Computed properties of Sc4Co2PdZn (R-3m)

The starting structure is a calculated one from the Alexandria database (agm004802615).

Method
VASP relaxed the cell in PBEsol, with PBE PAW potentials (Sc_sv, Co, Zn, Pd), a 450 eV cutoff, Gaussian smearing of 0.1 eV. That geometry also served for r2SCAN (VASP).

Computing times, on virtual CPUs of a shared Intel Xeon server
Method | k-points | One run
PBEsol (VASP) | 9×9×9 | 8.1 min on 12 CPUs
r2SCAN (VASP) | 9×9×9 | 14 min on 8 CPUs
One run is the wall time to compute the 8-atom cell from scratch, at fixed geometry with those k-points, plus any analysis of its bands, orbitals and charges, which differs between methods.

The density of states is a broadened average over interpolated bands, and can be 20% or more from the value at the Fermi level itself. The spins were started parallel.

Structure
The crystal is trigonal (R-3m). Its primitive cell in POSCAR format:
Sc4Co2PdZn
1.0
-2.2465 3.8911 0
2.2465 3.8911 0
-2.2465 -1.297 -7.3667
Sc Co Zn Pd
4 2 1 1
Direct
0.1246 0.7508 0.6262
0.8754 0.2492 0.3738
0.3749 0.2503 0.8754
0.6251 0.7497 0.1246
0.2496 0.5007 0.2511
0.7504 0.4993 0.7489
0.5 0 0.5
0 0 0

Properties
Property | Method and value
Formation energy (eV/atom) | PBEsol gives −0.467
Spin moment per atom (μB) | PBEsol gives 0.00, r2SCAN gives 0.12
Volume per atom (Å³) | PBEsol gives 16.10
Density of states within 0.4 eV of E_F (states/eV per atom) | PBEsol gives 0.68, r2SCAN gives 0.54

It has no band gap in PBEsol, and the states at the Fermi level are mainly Co d and Sc d.

Stability
In PBEsol an antiparallel order lies 5 meV per Co atom lower.